Relaxed structures: IrSeTe

In IrSeTe, one Te atom in 8 (site 2 of 2) was replaced by P or Bi. All runs used one cell of 24 atoms, in which the atoms and the lattice relaxed.

P substituting for Te (site 2 of 2) in IrSeTe (R3), 1 in 8, relaxed in PBE (VASP):
{"group": "R3", "cell": {"a": 8.827, "c": 21.965}, "sites": [["Ir", "3a", 0, 0, 0.4963], ["Ir", "3a", 0, 0, 0.9969], ["Ir", "9b", 0.009, 0.5128, 0.4999], ["Ir", "9b", 0.1745, 0.8164, 0.335], ["P", "3a", 0, 0, 0.6881], ["Se", "3a", 0, 0, 0.3225], ["Se", "3a", 0, 0, 0.8062], ["Se", "9b", 0.0029, 0.7529, 0.9375], ["Se", "9b", 0.007, 0.7525, 0.4366], ["Te", "3a", 0, 0, 0.1919], ["Te", "9b", 0.0859, 0.4163, 0.2284], ["Te", "9b", 0.087, 0.4103, 0.7286]]}

Bi substituting for Te (site 2 of 2) in IrSeTe (R3), 1 in 8, relaxed in PBE (VASP):
{"group": "R3", "cell": {"a": 8.982, "c": 21.81}, "sites": [["Bi", "3a", 0, 0, 0.3116], ["Ir", "3a", 0, 0, 0.0026], ["Ir", "3a", 0, 0, 0.5018], ["Ir", "9b", 0.1628, 0.8226, 0.8324], ["Ir", "9b", 0.1667, 0.8182, 0.3325], ["Se", "3a", 0, 0, 0.1838], ["Se", "3a", 0, 0, 0.6874], ["Se", "9b", 0.0869, 0.6708, 0.7284], ["Se", "9b", 0.0877, 0.6704, 0.2285], ["Te", "3a", 0, 0, 0.8162], ["Te", "9b", 0.0068, 0.2561, 0.9388], ["Te", "9b", 0.0096, 0.2578, 0.4381]]}
